Relaxed structures: Ru3Rh

The amount of Au in strained Ru3Rh was varied, by putting it in place of one Ru atom (next to 12 Ru) in cells of 36, 16 and 8 atoms. In each cell the atoms and the lattice normal to the strained plane relaxed.

Ru3Rh (P-6m2), under -0.5% of biaxial strain in the (0001) plane, relaxed in PBE (our DFT code):
{"group": "P-6m2", "cell": {"a": 2.709, "c": 8.655}, "sites": [["Rh", "1b", 0, 0, 0.5], ["Ru", "1a", 0, 0, 0], ["Ru", "2h", "1/3", "2/3", 0.2445]]}

Ru3Rh (P-6m2), under -0.5% of biaxial strain in the (0001) plane, relaxed in r2SCAN (VASP):
{"group": "P-6m2", "cell": {"a": 2.709, "c": 8.558}, "sites": [["Rh", "1b", 0, 0, 0.5], ["Ru", "1a", 0, 0, 0], ["Ru", "2h", "1/3", "2/3", 0.2444]]}

Au substituting for Ru (next to 12 Ru) in Ru3Rh (P-6m2), under -0.5% of biaxial strain in the (0001) plane, 3.7% Au, relaxed in PBE (our DFT code):
{"group": "P-6m2", "cell": {"a": 8.127, "c": 8.692}, "sites": [["Au", "1a", 0, 0, 0], ["Rh", "1b", 0, 0, 0.5], ["Rh", "1d", "1/3", "2/3", 0.5], ["Rh", "1f", "2/3", "1/3", 0.5], ["Rh", "6m", 0.3345, 0.0005, 0.5], ["Ru", "1c", "1/3", "2/3", 0], ["Ru", "1e", "2/3", "1/3", 0], ["Ru", "6l", 0.0004, 0.3385, 0], ["Ru", "6n", 0.1108, 0.5554, 0.2452], ["Ru", "6n", 0.1126, 0.2253, 0.251], ["Ru", "6n", 0.445, 0.2225, 0.2453]]}

Au substituting for Ru (next to 12 Ru) in Ru3Rh (P-6m2), under -0.5% of biaxial strain in the (0001) plane, 8.33% Au, relaxed in PBE (our DFT code):
{"group": "P-6m2", "cell": {"a": 5.418, "c": 8.735}, "sites": [["Au", "1c", "1/3", "2/3", 0], ["Rh", "1d", "1/3", "2/3", 0.5], ["Rh", "3k", 0.3313, 0.1657, 0.5], ["Ru", "2g", 0, 0, 0.2437], ["Ru", "3j", 0.3351, 0.1675, 0], ["Ru", "6n", 0.5021, 0.0042, 0.2521]]}

Au substituting for Ru (next to 12 Ru) in Ru3Rh (P-6m2), under -0.5% of biaxial strain in the (0001) plane, 16.7% Au, relaxed in PBE (our DFT code):
8
Lattice="1.3544 -2.3459 0 1.3544 2.3459 0 0 0 17.8516" pbc="T T T"
Au 0 0 0
Ru 1.354 0.782 2.46
Rh 0 0 4.581
Ru 1.354 0.782 6.805
Ru 0 0 8.926
Ru 1.354 0.782 11.047
Rh 0 0 13.27
Ru 1.354 0.782 15.392

Au substituting for Ru (next to 12 Ru) in Ru3Rh (P-6m2), under -0.5% of biaxial strain in the (0001) plane, 16.7% Au, relaxed in r2SCAN (VASP):
8
Lattice="1.3544 -2.3459 0 1.3544 2.3459 0 0 0 17.6469" pbc="T T T"
Au 0 0 0
Ru 1.354 0.782 2.434
Rh 0 0 4.525
Ru 1.354 0.782 6.727
Ru 0 0 8.823
Ru 1.354 0.782 10.92
Rh 0 0 13.122
Ru 1.354 0.782 15.213
